Relaxed structures: Fe3Ga

In Fe3Ga, the spins of the Fe atoms were started parallel, alternating in sign from one plane of Fe to the next, or absent. The atoms, the lattice and the sizes of the moments relaxed in each state.

Fe3Ga (Pm-3m), spins ferromagnetic, relaxed in PBE (GPAW):
{"group": "Pm-3m", "cell": {"a": 3.669}, "sites": [["Fe", "3c", 0, 0.5, 0.5], ["Ga", "1a", 0, 0, 0]]}

Fe3Ga (Pm-3m), spins ferromagnetic, relaxed in LDA (Quantum ESPRESSO):
{"group": "Pm-3m", "cell": {"a": 3.551}, "sites": [["Fe", "3c", 0, 0.5, 0.5], ["Ga", "1a", 0, 0, 0]]}

Fe3Ga (Pm-3m), spins ferromagnetic, relaxed in rSCAN (VASP):
{"group": "Pm-3m", "cell": {"a": 3.634}, "sites": [["Fe", "3c", 0, 0.5, 0.5], ["Ga", "1a", 0, 0, 0]]}

Fe3Ga (started in Pm-3m), spins alternating (111) planes, relaxed in PBE (GPAW):
{"group": "R-3m", "cell": {"a": 5.046, "c": 6.538}, "sites": [["Fe", "9e", 0, 0.5, 0], ["Ga", "3a", 0, 0, 0]]}

Fe3Ga (Pm-3m), no spin, relaxed in PBE (GPAW):
{"group": "Pm-3m", "cell": {"a": 3.575}, "sites": [["Fe", "3c", 0, 0.5, 0.5], ["Ga", "1a", 0, 0, 0]]}

Fe3Ga (Pm-3m), no spin, relaxed in LDA (Quantum ESPRESSO):
{"group": "Pm-3m", "cell": {"a": 3.475}, "sites": [["Fe", "3c", 0, 0.5, 0.5], ["Ga", "1a", 0, 0, 0]]}

Fe3Ga (Pm-3m), no spin, relaxed in rSCAN (VASP):
{"group": "Pm-3m", "cell": {"a": 3.517}, "sites": [["Fe", "3c", 0, 0.5, 0.5], ["Ga", "1a", 0, 0, 0]]}
